Relaxed structures: Ba2ZrPbO6

One point defect at a time was put into Ba2ZrPbO6: Zr vacancy; Pb-on-Ba antisite. The perfect cell has 40 atoms. Its lattice was held, and the atoms relaxed.

A neutral Pb-on-Ba antisite in Ba2ZrPbO6 (Fm-3m), 40-atom cell, relaxed in PBEsol (Quantum ESPRESSO):
{"group": "P-43m", "cell": {"a": 8.451}, "sites": [["Ba", "1b", 0.5, 0.5, 0.5], ["Ba", "3c", 0, 0.5, 0.5], ["Ba", "3d", 0, 0, 0.5], ["O", "12i", 0.0043, 0.2496, 0.7504], ["O", "12i", 0.2496, 0.2496, 0.5051], ["Pb", "1a", 0, 0, 0], ["Pb", "4e", 0.2498, 0.2498, 0.2498], ["Zr", "4e", 0.249, 0.249, 0.751]]}
